Computed properties of Rh2Cu4Al (C2/m)

Rh2Cu4Al was modelled from Co2Cu4Al (C2/m; itself made from Cu by substitution) by replacing Co by Rh.

The geometry is from PBEsol (VASP, 500 eV cutoff) under symmetry constraints.

Computing times, on virtual CPUs of a shared Intel Xeon server
Method | k-points | One run
PBEsol (VASP) | 14×14×7 | 2.4 min on 8 CPUs
r2SCAN (VASP) | 14×14×7 | 5.8 min on 12 CPUs
One run is the wall time to compute the 7-atom cell from scratch, at fixed geometry with those k-points, plus any analysis of its bands, orbitals and charges, which differs between methods.

The density of states is a broadened average over interpolated bands, and can be 20% or more from the value at the Fermi level itself.

{"space_group": "C2/m (No. 12)", "abc_angstrom": [10.614, 2.731, 6.377], "angles": [90, 109.93, 90], "sites": [["Al", "2d", 0, 0.5, 0.5], ["Rh", "4i", 0.2067, 0, 0.6375], ["Cu", "4i", 0.0671, 0, 0.2046], ["Cu", "4i", 0.3567, 0, 0.0616]]}

Formation energy (eV/atom): PBEsol gives −0.204
Volume per atom (Å³): PBEsol gives 12.41
Density of states at E_F (states/eV per atom): PBEsol gives 0.41

It has no band gap in PBEsol, and the states at the Fermi level are mainly Rh d and Cu d. The machine-learned potential SevenNet-l3i5 has no result, as it relaxes the parent to another structure.